Relaxed structures: FePd

In FePd, the spins of the Fe atoms were started parallel, alternating in sign from one plane of Fe to the next, or absent. Indices refer to the conventional cell of the ordered crystal (P4/mmm). On the cubic axes of the simpler crystal in which Fe and Pd aren't told apart, (001) is of the type {100}, (100) is of the type {110} and (110) is of the type {100}. The atoms, the lattice and the sizes of the moments relaxed in each state.

FePd (P4/mmm), spins alternating (001) planes, relaxed in PBEsol (GPAW):
{"group": "P4/mmm", "cell": {"a": 2.699, "c": 3.645}, "sites": [["Fe", "1a", 0, 0, 0], ["Pd", "1d", 0.5, 0.5, 0.5]]}
